Relaxed structures: Cu2Al2S3Se

In Cu2Al2S3Se, one Al atom in 8 was replaced by Zn or Pb. All runs used one cell of 32 atoms, in which the atoms and the lattice relaxed.

Cu2Al2S3Se (C2), relaxed in r2SCAN:
{"group": "C2", "cell": {"a": 11.869, "b": 5.366, "c": 5.371, "beta": 116.59}, "sites": [["Al", "4c", 0.1274, 0.5208, 0.3837], ["Cu", "4c", 0.1321, 0.0002, 0.8674], ["S", "2b", 0, 0.7577, 0.5], ["S", "4c", 0.2499, 0.7656, 0.2587], ["Se", "2a", 0, 0.2626, 0]]}

Cu2Al2S3Se (C2), relaxed in PBEsol:
{"group": "C2", "cell": {"a": 11.835, "b": 5.33, "c": 5.325, "beta": 116.46}, "sites": [["Al", "4c", 0.1275, 0.5211, 0.3839], ["Cu", "4c", 0.1322, 0, 0.867], ["S", "2b", 0, 0.7629, 0.5], ["S", "4c", 0.2499, 0.7655, 0.2533], ["Se", "2a", 0, 0.2574, 0]]}

Cu2Al2S3Se (C2), relaxed in r2SCAN+SOC:
{"group": "C2", "cell": {"a": 11.869, "b": 5.366, "c": 5.371, "beta": 116.59}, "sites": [["Al", "4c", 0.1274, 0.5208, 0.3839], ["Cu", "4c", 0.1321, 0.0002, 0.8676], ["S", "2b", 0, 0.7578, 0.5], ["S", "4c", 0.2499, 0.7654, 0.2587], ["Se", "2a", 0, 0.2627, 0]]}

Zn substituting for Al in Cu2Al2S3Se (C2), 1 in 8, relaxed in r2SCAN:
32
Lattice="2.4082 5.3639 -4.8058 -2.4066 5.3561 4.7978 11.9173 0.0018 -0.0054" pbc="T T T"
Cu 12.452 5.383 -4.183
S 4.771 4.099 -3.553
Zn 8.964 5.49 -2.946
S 13.112 4.056 -2.423
S 7.116 6.783 -2.415
Al 11.326 8.147 -1.89
Al 11.301 2.799 -1.835
Al 5.376 5.499 -1.844
S 3.621 1.43 -1.245
S 9.581 4.085 -1.2
S 3.573 6.765 -1.246
Cu 1.856 5.362 -0.658
Cu 7.798 8.058 -0.662
Cu 7.894 2.675 -0.631
Se 0.036 1.392 -0.007
Se 5.965 4.078 -0.013
Se 11.9 6.773 -0.015
Se 5.936 9.43 -0.015
Cu 4.05 2.699 0.639
Cu 10.03 5.347 0.645
Cu 4.077 8.042 0.61
S 8.361 1.431 1.216
S 2.332 4.117 1.217
S 8.313 6.783 1.226
Al 0.594 2.788 1.842
Al 6.554 5.468 1.833
Al 0.596 8.149 1.833
S -1.186 4.068 2.424
S 4.755 6.739 2.394
Al 2.969 5.445 2.965
S 7.155 4.092 3.552
Cu -0.478 5.36 4.177

Zn substituting for Al in Cu2Al2S3Se (C2), 1 in 8, relaxed in PBEsol:
32
Lattice="2.3869 5.3237 -4.7618 -2.3859 5.3157 4.7534 11.881 0.0011 0.0285" pbc="T T T"
Cu 12.407 5.34 -4.119
S 4.762 4.067 -3.539
Zn 8.929 5.45 -2.895
S 13.064 4.053 -2.37
S 7.101 6.754 -2.38
Al 11.255 2.783 -1.791
Al 5.359 5.46 -1.817
Al 11.282 8.082 -1.848
S 3.594 1.42 -1.197
S 3.549 6.712 -1.202
S 9.528 4.063 -1.146
Cu 1.85 5.321 -0.651
Cu 7.864 2.653 -0.608
Cu 7.779 7.997 -0.632
Se 0.034 1.358 -0.011
Se 5.949 4.018 0.003
Se 11.862 6.692 0.018
Se 5.92 9.336 0.013
Cu 4.038 2.683 0.648
Cu 4.063 7.975 0.62
Cu 10 5.308 0.676
S 8.342 1.406 1.205
S 2.341 4.087 1.19
S 8.303 6.733 1.212
Al 0.597 2.768 1.83
Al 6.539 5.428 1.838
Al 0.6 8.09 1.822
S -1.179 4.061 2.404
S 4.748 6.715 2.389
Al 2.968 5.404 2.953
S 7.128 4.057 3.57
Cu -0.464 5.32 4.141

Zn substituting for Al in Cu2Al2S3Se (C2), 1 in 8, relaxed in r2SCAN+SOC:
32
Lattice="2.4078 5.3624 -4.8052 -2.4065 5.3547 4.7973 11.9192 0.0014 -0.004" pbc="T T T"
Cu 12.453 5.381 -4.181
S 4.771 4.098 -3.553
Zn 8.965 5.489 -2.944
S 13.114 4.054 -2.421
S 7.117 6.78 -2.414
Al 11.327 8.144 -1.889
Al 11.302 2.798 -1.834
Al 5.376 5.497 -1.844
S 3.621 1.429 -1.245
S 9.582 4.083 -1.199
S 3.574 6.764 -1.245
Cu 1.857 5.359 -0.657
Cu 7.799 8.055 -0.66
Cu 7.894 2.675 -0.631
Se 0.034 1.392 -0.007
Se 5.966 4.077 -0.012
Se 11.903 6.771 -0.014
Se 5.937 9.428 -0.014
Cu 4.051 2.697 0.64
Cu 10.034 5.346 0.646
Cu 4.079 8.04 0.611
S 8.362 1.43 1.216
S 2.333 4.115 1.218
S 8.314 6.781 1.226
Al 0.594 2.787 1.842
Al 6.555 5.466 1.834
Al 0.596 8.147 1.834
S -1.187 4.067 2.424
S 4.756 6.737 2.394
Al 2.969 5.444 2.965
S 7.156 4.09 3.553
Cu -0.479 5.359 4.177

Zn substituting for Al in Cu2Al2S3Se (C2), 1 in 8, relaxed in HSE06:
32
Lattice="2.4343 5.4093 -4.8538 -2.4229 5.3899 4.8378 11.9318 0.0126 -0.0508" pbc="T T T"
Cu 12.491 5.438 -4.269
S 4.779 4.137 -3.577
Zn 9.005 5.543 -2.999
S 13.14 4.075 -2.494
S 7.129 6.823 -2.466
Al 11.362 8.222 -1.954
Al 11.331 2.827 -1.888
Al 5.39 5.546 -1.878
S 3.642 1.443 -1.293
S 9.617 4.115 -1.261
S 3.594 6.822 -1.293
Cu 7.904 2.708 -0.665
Cu 1.857 5.405 -0.672
Cu 7.804 8.124 -0.704
Se 11.921 6.855 -0.069
Se 5.944 9.519 -0.05
Se 0.039 1.419 -0.004
Se 5.975 4.134 -0.038
Cu 4.062 2.723 0.62
Cu 10.051 5.399 0.605
Cu 4.09 8.108 0.593
S 8.366 1.459 1.209
S 2.321 4.146 1.232
S 8.312 6.841 1.22
Al 6.56 5.512 1.817
Al 0.598 8.207 1.837
Al 0.592 2.807 1.851
S -1.19 4.077 2.444
S 4.756 6.766 2.388
Al 2.969 5.483 2.965
S 7.164 4.125 3.525
Cu -0.493 5.398 4.211

Pb substituting for Al in Cu2Al2S3Se (C2), 1 in 8, relaxed in r2SCAN:
32
Lattice="2.4216 5.4146 -4.8453 -2.4442 5.4003 4.818 12.0954 -0.0249 0.0208" pbc="T T T"
Cu 12.704 5.379 -4.216
S 4.824 4.12 -3.532
Pb 9.04 5.585 -2.903
S 13.29 4.017 -2.443
S 6.878 7.047 -2.339
Al 11.553 8.277 -1.877
Al 11.548 2.692 -1.802
Al 5.299 5.55 -1.806
S 3.702 1.447 -1.278
S 3.491 6.812 -1.247
S 9.834 3.9 -0.998
Cu 7.966 2.654 -0.659
Cu 1.764 5.404 -0.713
Cu 7.963 8.128 -0.6
Se 5.925 9.395 -0.208
Se 0.132 1.352 0.013
Se 6.045 4.111 -0.024
Se 12.026 6.837 -0.02
Cu 4.05 2.77 0.597
Cu 4.067 8.078 0.614
Cu 10.2 5.37 0.713
S 8.753 1.559 1.169
S 2.295 4.177 1.156
S 8.431 6.793 1.247
Al 6.646 5.485 1.842
Al 0.592 8.205 1.823
Al 0.6 2.809 1.855
S 4.822 6.758 2.383
S -1.134 4.144 2.48
Al 2.98 5.494 2.885
S 7.28 4.097 3.556
Cu -0.384 5.396 4.249

Pb substituting for Al in Cu2Al2S3Se (C2), 1 in 8, relaxed in PBEsol:
32
Lattice="2.4008 5.3721 -4.8005 -2.4179 5.3605 4.7789 12.0422 -0.0185 0.0528" pbc="T T T"
Cu 12.638 5.341 -4.156
S 4.816 4.089 -3.515
Pb 8.986 5.534 -2.885
S 13.223 4.023 -2.394
S 6.865 7.022 -2.288
Al 11.487 2.689 -1.754
Al 5.282 5.51 -1.774
Al 11.497 8.217 -1.826
S 3.674 1.44 -1.224
S 3.465 6.758 -1.202
S 9.763 3.896 -0.946
Cu 1.755 5.362 -0.707
Cu 7.919 2.643 -0.638
Cu 7.962 8.062 -0.568
Se 5.908 9.275 -0.203
Se 0.129 1.322 0.015
Se 6.022 4.055 -0.001
Se 11.972 6.761 0.022
Cu 4.043 2.756 0.609
Cu 4.05 8.004 0.628
Cu 10.151 5.337 0.753
S 2.305 4.147 1.126
S 8.717 1.549 1.162
S 8.414 6.749 1.247
Al 0.606 2.792 1.845
Al 0.601 8.147 1.818
Al 6.624 5.451 1.852
S 4.809 6.74 2.385
S -1.123 4.139 2.466
Al 2.976 5.455 2.871
S 7.249 4.075 3.58
Cu -0.367 5.357 4.219

Pb substituting for Al in Cu2Al2S3Se (C2), 1 in 8, relaxed in r2SCAN+SOC:
32
Lattice="2.4213 5.4139 -4.8453 -2.4436 5.3999 4.8184 12.0902 -0.0245 0.0193" pbc="T T T"
Cu 12.698 5.38 -4.217
S 4.823 4.121 -3.533
Pb 9.035 5.579 -2.912
S 13.284 4.018 -2.444
S 6.881 7.046 -2.34
Al 11.546 8.274 -1.877
Al 11.541 2.695 -1.803
Al 5.3 5.55 -1.807
S 3.7 1.448 -1.277
S 3.492 6.812 -1.248
S 9.827 3.905 -1.001
Cu 7.963 2.655 -0.659
Cu 1.765 5.404 -0.712
Cu 7.965 8.125 -0.601
Se 5.925 9.389 -0.21
Se 0.131 1.355 0.013
Se 6.043 4.112 -0.024
Se 12.021 6.836 -0.02
Cu 4.048 2.77 0.598
Cu 4.065 8.076 0.614
Cu 10.195 5.369 0.714
S 8.745 1.557 1.167
S 2.294 4.177 1.157
S 8.427 6.794 1.248
Al 6.643 5.485 1.842
Al 0.592 8.205 1.824
Al 0.599 2.809 1.855
S 4.82 6.758 2.385
S -1.136 4.142 2.481
Al 2.978 5.495 2.886
S 7.277 4.098 3.555
Cu -0.387 5.396 4.248

Pb substituting for Al in Cu2Al2S3Se (C2), 1 in 8, relaxed in HSE06:
32
Lattice="2.4366 5.4363 -4.8865 -2.4543 5.4383 4.8796 12.0957 -0.0196 -0.0103" pbc="T T T"
Cu 12.71 5.42 -4.265
S 4.83 4.154 -3.541
Pb 9.004 5.555 -3.037
S 13.3 4.018 -2.488
S 6.928 7.061 -2.339
Al 11.558 8.317 -1.894
Al 11.547 2.723 -1.831
Al 5.312 5.587 -1.818
S 3.507 6.85 -1.28
S 9.839 3.975 -1.079
Cu 7.964 2.695 -0.667
Cu 1.754 5.436 -0.72
Cu 8.034 8.164 -0.592
Se 5.94 9.397 -0.282
Se 0.117 1.392 0.024
Se 6.045 4.167 -0.021
Se 12.042 6.909 -0.021
Cu 4.068 2.781 0.601
Cu 4.066 8.118 0.627
Cu 10.211 5.419 0.699
S 8.69 1.564 1.216
S 2.283 4.196 1.179
S 8.425 6.842 1.297
Al 0.592 2.828 1.874
Al 6.642 5.525 1.858
Al 0.599 8.259 1.864
S 4.819 6.783 2.421
S -1.147 4.145 2.509
Al 2.972 5.521 2.89
S 7.299 4.149 3.566
S 1.271 6.886 3.566
Cu -0.414 5.44 4.295
